Relaxed structures: Cr2Fe

In Cr2Fe, a fraction x of the Cr atoms was replaced by Mo. Every composition used one cell of 6 atoms with 4 of these sites, and the atoms and the lattice relaxed.

Cr2Fe (Fmmm), spin-polarized, relaxed in r2SCAN (VASP):
{"group": "Fmmm", "cell": {"a": 2.854, "b": 3.936, "c": 12.042}, "sites": [["Cr", "8i", 0, 0, 0.3319], ["Fe", "4a", 0, 0, 0]]}

Cr3MoFe2 (Amm2), spin-polarized, relaxed in r2SCAN (VASP) (doubtful):
{"group": "Amm2", "cell": {"a": 2.985, "b": 4.05, "c": 12.694}, "sites": [["Cr", "2a", 0, 0, 0.3342], ["Cr", "2a", 0, 0, 0.6687], ["Cr", "2b", 0.5, 0, 0.8358], ["Fe", "2a", 0, 0, 0.9974], ["Fe", "2b", 0.5, 0, 0.4999], ["Mo", "2b", 0.5, 0, 0.1641]]}

CrMoFe (Cmmm), spin-polarized, relaxed in r2SCAN (VASP) (doubtful):
{"group": "Cmmm", "cell": {"a": 4.09, "b": 12.668, "c": 3.014}, "sites": [["Cr", "4j", 0, 0.1655, 0.5], ["Fe", "2a", 0, 0, 0], ["Fe", "2c", 0, 0.5, 0.5], ["Mo", "4i", 0, 0.3365, 0]]}

CrMo3Fe2 (Amm2), spin-polarized, relaxed in r2SCAN (VASP) (doubtful):
{"group": "Amm2", "cell": {"a": 3.082, "b": 4.195, "c": 12.785}, "sites": [["Cr", "2b", 0.5, 0, 0.1635], ["Fe", "2a", 0, 0, 0.004], ["Fe", "2b", 0.5, 0, 0.5008], ["Mo", "2a", 0, 0, 0.3353], ["Mo", "2a", 0, 0, 0.6604], ["Mo", "2b", 0.5, 0, 0.8361]]}

Mo2Fe (Fmmm), relaxed in PBEsol (Quantum ESPRESSO) (doubtful):
{"group": "Fmmm", "cell": {"a": 3.527, "b": 3.951, "c": 11.646}, "sites": [["Fe", "4a", 0, 0, 0], ["Mo", "8i", 0, 0, 0.3482]]}

Mo2Fe (Fmmm), relaxed in r2SCAN (VASP) (doubtful: the cells may differ in a second way, such as a distortion that only some of them made, so their differences needn't come from the stated change):
{"group": "Fmmm", "cell": {"a": 3.545, "b": 3.996, "c": 11.711}, "sites": [["Fe", "4a", 0, 0, 0], ["Mo", "8i", 0, 0, 0.3487]]}
